Relaxed structures: Sn4S3Te

Biaxial strain was applied to Sn4S3Te in the (100) plane. Positive strain is tensile. Indices refer to the conventional cell of the ordered crystal (Amm2). On the cubic axes of the simpler crystal in which S and Te aren't told apart, (100) is of the type {110}. The atoms and the rest of the lattice relaxed, so that the only stress is the imposed one.

Sn4S3Te (Amm2), unstable to distortion according to a learned potential, relaxed in optB88-vdW (VASP):
{"group": "Amm2", "cell": {"a": 4.221, "b": 12.008, "c": 8.602}, "sites": [["S", "2b", 0.5, 0, 0.2402], ["S", "4d", 0, 0.2493, 0.9981], ["Sn", "2a", 0, 0, 0.4621], ["Sn", "2a", 0, 0, 0.9977], ["Sn", "4e", 0.5, 0.2419, 0.2127], ["Te", "2b", 0.5, 0, 0.7388]]}

Sn4S3Te (Amm2), unstable to distortion according to a learned potential, relaxed in mBEEF (VASP):
{"group": "Amm2", "cell": {"a": 4.135, "b": 11.988, "c": 8.833}, "sites": [["S", "2b", 0.5, 0, 0.7455], ["S", "4d", 0, 0.2496, 0.9958], ["Sn", "2a", 0, 0, 0.0086], ["Sn", "2a", 0, 0, 0.5429], ["Sn", "4e", 0.5, 0.2444, 0.7991], ["Te", "2b", 0.5, 0, 0.253]]}

Sn4S3Te (Amm2), unstable to distortion according to a learned potential, relaxed in AM05 (SIESTA):
{"group": "Amm2", "cell": {"a": 4.189, "b": 11.877, "c": 8.432}, "sites": [["S", "2b", 0.5, 0, 0.2356], ["S", "4d", 0, 0.2494, 0.9921], ["Sn", "2a", 0, 0, 0.0004], ["Sn", "2a", 0, 0, 0.4646], ["Sn", "4e", 0.5, 0.2416, 0.2198], ["Te", "2b", 0.5, 0, 0.7359]]}

Sn4S3Te (Amm2), -0.8% biaxial strain in the (100) plane, relaxed in r2SCAN (VASP):
{"group": "Amm2", "cell": {"a": 4.18, "b": 11.878, "c": 8.679}, "sites": [["S", "2b", 0.5, 0, 0.7517], ["S", "4d", 0, 0.2492, 0.9965], ["Sn", "2a", 0, 0, 0.0089], ["Sn", "2a", 0, 0, 0.5428], ["Sn", "4e", 0.5, 0.2419, 0.7931], ["Te", "2b", 0.5, 0, 0.257]]}

Sn4S3Te (Amm2), -0.8% biaxial strain in the (100) plane, relaxed in PBEsol (Quantum ESPRESSO):
{"group": "Amm2", "cell": {"a": 4.184, "b": 11.685, "c": 8.304}, "sites": [["S", "2b", 0.5, 0, 0.764], ["S", "4d", 0, 0.2495, 0.0075], ["Sn", "2a", 0, 0, 0.5361], ["Sn", "2a", 0, 0, 0.9992], ["Sn", "4e", 0.5, 0.241, 0.7807], ["Te", "2b", 0.5, 0, 0.264]]}

Sn4S3Te (Amm2), -0.8% biaxial strain in the (100) plane, relaxed in optB88-vdW (VASP):
{"group": "Amm2", "cell": {"a": 4.242, "b": 11.912, "c": 8.538}, "sites": [["S", "2b", 0.5, 0, 0.7603], ["S", "4d", 0, 0.2494, 0.0032], ["Sn", "2a", 0, 0, 0.0018], ["Sn", "2a", 0, 0, 0.537], ["Sn", "4e", 0.5, 0.2414, 0.7863], ["Te", "2b", 0.5, 0, 0.2616]]}

Sn4S3Te (Amm2), -0.8% biaxial strain in the (100) plane, relaxed in mBEEF (VASP):
{"group": "Amm2", "cell": {"a": 4.159, "b": 11.891, "c": 8.759}, "sites": [["S", "2b", 0.5, 0, 0.7469], ["S", "4d", 0, 0.2496, 0.9965], ["Sn", "2a", 0, 0, 0.0075], ["Sn", "2a", 0, 0, 0.5422], ["Sn", "4e", 0.5, 0.2439, 0.7983], ["Te", "2b", 0.5, 0, 0.2535]]}

Sn4S3Te (Amm2), -0.8% biaxial strain in the (100) plane, relaxed in AM05 (SIESTA):
{"group": "Amm2", "cell": {"a": 4.216, "b": 11.783, "c": 8.367}, "sites": [["S", "2b", 0.5, 0, 0.7642], ["S", "4d", 0, 0.2495, 0.009], ["Sn", "2a", 0, 0, 0.5355], ["Sn", "2a", 0, 0, 0.9995], ["Sn", "4e", 0.5, 0.2413, 0.7792], ["Te", "2b", 0.5, 0, 0.2642]]}

Sn4S3Te (Amm2), +0.8% biaxial strain in the (100) plane, relaxed in r2SCAN (VASP):
{"group": "Amm2", "cell": {"a": 4.139, "b": 12.069, "c": 8.819}, "sites": [["S", "2b", 0.5, 0, 0.2508], ["S", "4d", 0, 0.2491, 0.0053], ["Sn", "2a", 0, 0, 0.4551], ["Sn", "2a", 0, 0, 0.9899], ["Sn", "4e", 0.5, 0.2432, 0.2048], ["Te", "2b", 0.5, 0, 0.7444]]}

Sn4S3Te (Amm2), +0.8% biaxial strain in the (100) plane, relaxed in PBEsol (Quantum ESPRESSO):
{"group": "Amm2", "cell": {"a": 4.136, "b": 11.874, "c": 8.438}, "sites": [["S", "2b", 0.5, 0, 0.2363], ["S", "4d", 0, 0.2492, 0.9953], ["Sn", "2a", 0, 0, 0.0008], ["Sn", "2a", 0, 0, 0.4639], ["Sn", "4e", 0.5, 0.2418, 0.2161], ["Te", "2b", 0.5, 0, 0.7364]]}

Sn4S3Te (Amm2), +0.8% biaxial strain in the (100) plane, relaxed in optB88-vdW (VASP):
{"group": "Amm2", "cell": {"a": 4.199, "b": 12.104, "c": 8.676}, "sites": [["S", "2b", 0.5, 0, 0.242], ["S", "4d", 0, 0.2492, 0.9994], ["Sn", "2a", 0, 0, 0.4608], ["Sn", "2a", 0, 0, 0.9967], ["Sn", "4e", 0.5, 0.2425, 0.2111], ["Te", "2b", 0.5, 0, 0.7398]]}

Sn4S3Te (Amm2), +0.8% biaxial strain in the (100) plane, relaxed in mBEEF (VASP):
{"group": "Amm2", "cell": {"a": 4.117, "b": 12.083, "c": 8.9}, "sites": [["S", "2b", 0.5, 0, 0.7439], ["S", "4d", 0, 0.2494, 0.9949], ["Sn", "2a", 0, 0, 0.0107], ["Sn", "2a", 0, 0, 0.5437], ["Sn", "4e", 0.5, 0.2446, 0.7994], ["Te", "2b", 0.5, 0, 0.2528]]}

Sn4S3Te (Amm2), +0.8% biaxial strain in the (100) plane, relaxed in AM05 (SIESTA):
{"group": "Amm2", "cell": {"a": 4.169, "b": 11.973, "c": 8.502}, "sites": [["S", "2b", 0.5, 0, 0.2359], ["S", "4d", 0, 0.2492, 0.994], ["Sn", "2a", 0, 0, 0.0004], ["Sn", "2a", 0, 0, 0.4643], ["Sn", "4e", 0.5, 0.242, 0.2177], ["Te", "2b", 0.5, 0, 0.7363]]}

Sn4S3Te (Amm2), +1.6% biaxial strain in the (100) plane, relaxed in r2SCAN (VASP):
{"group": "Amm2", "cell": {"a": 4.119, "b": 12.165, "c": 8.889}, "sites": [["S", "2b", 0.5, 0, 0.2532], ["S", "4d", 0, 0.2491, 0.0061], ["Sn", "2a", 0, 0, 0.4535], ["Sn", "2a", 0, 0, 0.9885], ["Sn", "4e", 0.5, 0.2439, 0.2036], ["Te", "2b", 0.5, 0, 0.7458]]}

Sn4S3Te (Amm2), +1.6% biaxial strain in the (100) plane, relaxed in PBEsol (Quantum ESPRESSO):
{"group": "Amm2", "cell": {"a": 4.115, "b": 11.968, "c": 8.505}, "sites": [["S", "2b", 0.5, 0, 0.7634], ["S", "4d", 0, 0.249, 0.0031], ["Sn", "2a", 0, 0, 0.5365], ["Sn", "2a", 0, 0, 0.9993], ["Sn", "4e", 0.5, 0.2423, 0.7855], ["Te", "2b", 0.5, 0, 0.2634]]}

Sn4S3Te (Amm2), +1.6% biaxial strain in the (100) plane, relaxed in optB88-vdW (VASP):
{"group": "Amm2", "cell": {"a": 4.178, "b": 12.2, "c": 8.745}, "sites": [["S", "2b", 0.5, 0, 0.2434], ["S", "4d", 0, 0.2491, 0.0006], ["Sn", "2a", 0, 0, 0.4596], ["Sn", "2a", 0, 0, 0.996], ["Sn", "4e", 0.5, 0.2431, 0.2096], ["Te", "2b", 0.5, 0, 0.7407]]}

Sn4S3Te (Amm2), +1.6% biaxial strain in the (100) plane, relaxed in mBEEF (VASP):
{"group": "Amm2", "cell": {"a": 4.099, "b": 12.179, "c": 8.971}, "sites": [["S", "2b", 0.5, 0, 0.2575], ["S", "4d", 0, 0.2493, 0.0065], ["Sn", "2a", 0, 0, 0.4542], ["Sn", "2a", 0, 0, 0.9874], ["Sn", "4e", 0.5, 0.2454, 0.2004], ["Te", "2b", 0.5, 0, 0.7474]]}

Sn4S3Te (Amm2), +1.6% biaxial strain in the (100) plane, relaxed in AM05 (SIESTA):
{"group": "Amm2", "cell": {"a": 4.148, "b": 12.068, "c": 8.569}, "sites": [["S", "2b", 0.5, 0, 0.7639], ["S", "4d", 0, 0.2491, 0.0042], ["Sn", "2a", 0, 0, 0.5356], ["Sn", "2a", 0, 0, 0.9996], ["Sn", "4e", 0.5, 0.2424, 0.7844], ["Te", "2b", 0.5, 0, 0.2635]]}

Sn4S3Te (Amm2), +1.6% biaxial strain in the (100) plane, other dimensions held, relaxed in r2SCAN (VASP):
{"group": "Amm2", "cell": {"a": 4.161, "b": 12.165, "c": 8.889}, "sites": [["S", "2b", 0.5, 0, 0.2541], ["S", "4d", 0, 0.249, 0.0067], ["Sn", "2a", 0, 0, 0.4529], ["Sn", "2a", 0, 0, 0.9877], ["Sn", "4e", 0.5, 0.2436, 0.2028], ["Te", "2b", 0.5, 0, 0.7464]]}

Sn4S3Te (Amm2), +1.6% biaxial strain in the (100) plane, other dimensions held, relaxed in PBEsol (Quantum ESPRESSO):
{"group": "Amm2", "cell": {"a": 4.161, "b": 11.968, "c": 8.505}, "sites": [["S", "2b", 0.5, 0, 0.763], ["S", "4d", 0, 0.249, 0.0022], ["Sn", "2a", 0, 0, 0.5365], ["Sn", "2a", 0, 0, 0.9997], ["Sn", "4e", 0.5, 0.242, 0.7865], ["Te", "2b", 0.5, 0, 0.263]]}

Sn4S3Te (Amm2), +1.6% biaxial strain in the (100) plane, other dimensions held, relaxed in optB88-vdW (VASP):
{"group": "Amm2", "cell": {"a": 4.22, "b": 12.2, "c": 8.745}, "sites": [["S", "2b", 0.5, 0, 0.2445], ["S", "4d", 0, 0.2491, 0.0013], ["Sn", "2a", 0, 0, 0.4592], ["Sn", "2a", 0, 0, 0.9952], ["Sn", "4e", 0.5, 0.2428, 0.2087], ["Te", "2b", 0.5, 0, 0.7414]]}

Sn4S3Te (Amm2), +1.6% biaxial strain in the (100) plane, other dimensions held, relaxed in mBEEF (VASP):
{"group": "Amm2", "cell": {"a": 4.136, "b": 12.179, "c": 8.971}, "sites": [["S", "2b", 0.5, 0, 0.2584], ["S", "4d", 0, 0.2492, 0.007], ["Sn", "2a", 0, 0, 0.4542], ["Sn", "2a", 0, 0, 0.9866], ["Sn", "4e", 0.5, 0.2449, 0.1995], ["Te", "2b", 0.5, 0, 0.7481]]}

Sn4S3Te (Amm2), +1.6% biaxial strain in the (100) plane, other dimensions held, relaxed in AM05 (SIESTA):
{"group": "Amm2", "cell": {"a": 4.189, "b": 12.068, "c": 8.569}, "sites": [["S", "2b", 0.5, 0, 0.7633], ["S", "4d", 0, 0.2491, 0.0037], ["Sn", "2a", 0, 0, 0.0001], ["Sn", "2a", 0, 0, 0.5361], ["Sn", "4e", 0.5, 0.2422, 0.7849], ["Te", "2b", 0.5, 0, 0.263]]}
